Triclinic Na2BiSbO4 from first principles

Na2BiSbO4 was derived from NaBiO2 (C2/c) by replacing 50% of the Bi by Sb in an ordered pattern, then rearranging the Sb and Bi atoms into a pattern of space group P1.

Structure relaxed by PBE in the program Quantum ESPRESSO. Also run on that structure: the hybrid HSE06@PBE (GPAW).

Computing times, on virtual CPUs of a shared server
Method | k-points | One run
PBE (Quantum ESPRESSO) | 4×3×3 | 3.7 min on 12 CPUs
LAK (VASP) | 4×3×3 | not given
HSE06@PBE (GPAW) | 2×2×2 | not given
One run is the wall time to compute the 24-atom cell from scratch, at fixed geometry with those k-points, plus any analysis of its bands, orbitals and charges, which differs between methods.

Spin-orbit coupling is left out of the properties listed below, though the crystal holds Bi.

The crystal is triclinic (P1). Its primitive cell in POSCAR format:
Na2BiSbO4
1.0
3.8883 0.0062 4.6099
-0.0122 -7.5247 0.0002
7.3937 -3.7501 -4.526
O Na Sb Bi
12 6 3 3
Direct
0.388 0.1111 0.6335
0.7124 0.451 0.9716
0.0628 0.7853 0.3059
0.7838 0.9109 0.0371
0.112 0.2674 0.3512
0.4442 0.5773 0.6995
0.219 0.0732 0.9792
0.5503 0.4314 0.2956
0.885 0.7452 0.6491
0.622 0.8916 0.359
0.9408 0.2258 0.6949
0.2787 0.5516 0.0233
0.4216 0.7985 0.164
0.7497 0.1191 0.4955
0.0793 0.4472 0.8425
0.5817 0.1992 0.8431
0.9134 0.5356 0.1611
0.2551 0.8852 0.4938
0.5794 0.6869 0.8325
0.9241 0.0224 0.1662
0.4109 0.3152 0.1682
0.2484 0.3709 0.5019
0.7553 0.6339 0.4998
0.0818 0.9639 0.8315

At 0 K, the machine-learned potential MACE-MPA-0+D3(BJ) finds no imaginary vibration in a supercell of 48 atoms. In PBE another ordering, of space group C2, lies 6 meV/atom lower.

Property | PBE | HSE06@PBE
Band gap (eV) | 1.29 | 2.13
Formation energy (eV/atom) | −1.405 | n/a
Volume per atom (Å³) | 16.21 | n/a

In PBE the gap is direct in this ordered cell; the valence edge is mainly O p; the conduction edge is mainly Bi p and Sb p. Local-orbital PBE+D3(BJ) in the program CP2K has no result, as its relaxation didn't settle in 14 steps. Local-orbital PBEsol+D3(BJ) in the program SIESTA has no result, as its relaxation didn't settle in 14 steps.